Trigonal TiTa3Nb2C6 from first principles

This crystal was modelled from HfTa3Nb2C6 (P3m1; itself made from TaC by substitution) by replacing Hf by Ti.

How was it computed?
We optimised the atoms and lattice with plane-wave r2SCAN in our DFT code, keeping the symmetry. For comparison we relaxed it with PBEsol (our DFT code).

Computing times, on virtual CPUs of a shared AMD EPYC server
Method | k-points | One run
r2SCAN (our DFT code) | 12×12×2 | 73 s on 1 CPU
PBEsol (our DFT code) | 12×12×2 | 39 s on 1 CPU
revTPSS (VASP) | 12×12×2 | not given
HSE06 (our DFT code) | 11×11×2 | 72 s on 4 CPUs
One run is the wall time to compute the 12-atom cell from scratch, at fixed geometry with those k-points, plus any analysis of its bands, orbitals and charges, which differs between methods.

The formation energy's elemental references include diamond-cubic C. The resistivity is only the part that phonons cause in a perfect, ordered crystal, by the Boltzmann equation with harmonic phonons and no thermal expansion. In tests, half of 74 compounds measured 1.1 to 2 times r2SCAN's value, or 1.2 to 2.1 times PBEsol's, in part from their defects. A quarter measured more, carbides often several times as much, and a few about a third less than was computed. Spin-orbit coupling is left out, and can matter with Ta: in tests with Ta, W, Re, Ir and Pt, leaving it out put the resistivity 4 to 36% low. The mean over directions is the inverse of the mean conductivity, and is near a polycrystal's value.

Where are the atoms?
The crystal is trigonal (P3m1). Its primitive cell in POSCAR format:
TiTa3Nb2C6
1.0
3.1478 0 0
-1.5739 2.7261 0
0 0 15.3929
C Nb Ti Ta
6 2 1 3
Direct
0.6667 0.3333 0.0813
0 0 0.2511
0.3333 0.6667 0.4177
0.6667 0.3333 0.5853
0 0 0.7515
0.3333 0.6667 0.9131
0 0 0.9967
0.3333 0.6667 0.1654
0.6667 0.3333 0.8332
0.6667 0.3333 0.3336
0 0 0.5015
0.3333 0.6667 0.6695

What is known of its stability?
At 0 K, r2SCAN finds no imaginary vibration in a supercell of 600 atoms.

What does the calculation predict?
Method | Formation energy (eV/atom) | Volume per atom (Å³) | Resistivity from phonons at 300 K (mean over directions), in μΩ cm | Bulk modulus (GPa)
r2SCAN | −0.790 | 11.01 | 24.3 | n/a
PBEsol | −0.721 | 10.81 | 19.0 | 322

It has no band gap in r2SCAN, and the states at the Fermi level are mainly Ta d, Nb d and C p. It has none in HSE06 either.